Crystal record: SnGeSeTe (Amm2)

The starting structure is that of GeTe (Fm-3m), with 1/2 of the Te replaced by Se and 1/2 of the Ge replaced by Sn in one ordered arrangement.

How was it computed?
We optimised the atoms and lattice with plane-wave PBEsol in GPAW, keeping the symmetry. For comparison we relaxed it with the machine-learned potential SevenNet-l3i5.

Computing times, on virtual CPUs of a shared server
Method | k-points | One run
PBEsol (GPAW) | 4×4×4 | 4 min on 4 CPUs
SevenNet-l3i5 | n/a | under 1 s on 1 CPU
One run is the wall time to compute the 12-atom cell from scratch, at fixed geometry with those k-points, plus any analysis of its bands, orbitals and charges, which differs between methods.

A machine-learned potential finds that this structure, once disturbed, distorts and gains at least 11 meV per atom.

Where are the atoms?
The crystal is orthorhombic, Amm2 (No. 38), with a = 5.920 Å, b = 5.945 Å, c = 17.877 Å. Its sites are Ge 2a (0, 0, 0.0058), 2a (0, 0, 0.6764), 2b (1/2, 0, 0.1733); Se 2b (1/2, 0, 0.3239), 2a (0, 0, 0.8233), 2a (0, 0, 0.4993); Sn 2a (0, 0, 0.3416), 2b (1/2, 0, 0.4955), 2b (1/2, 0, 0.8335); Te 2b (1/2, 0, 0.6625), 2b (1/2, 0, 0.0041), 2a (0, 0, 0.1608).

What does the calculation predict?
Formation energy (eV/atom): PBEsol gives −0.242, SevenNet-l3i5 gives −0.246
Volume per atom (Å³): PBEsol gives 26.21, SevenNet-l3i5 gives 28.25

It has no band gap in PBEsol. MS2 in the program VASP has no result, as its relaxation didn't settle in 14 steps.

What is known of its stability?
At 0 K, SevenNet-l3i5 finds it unstable, with imaginary vibration at the zone centre (down to 87i cm⁻¹).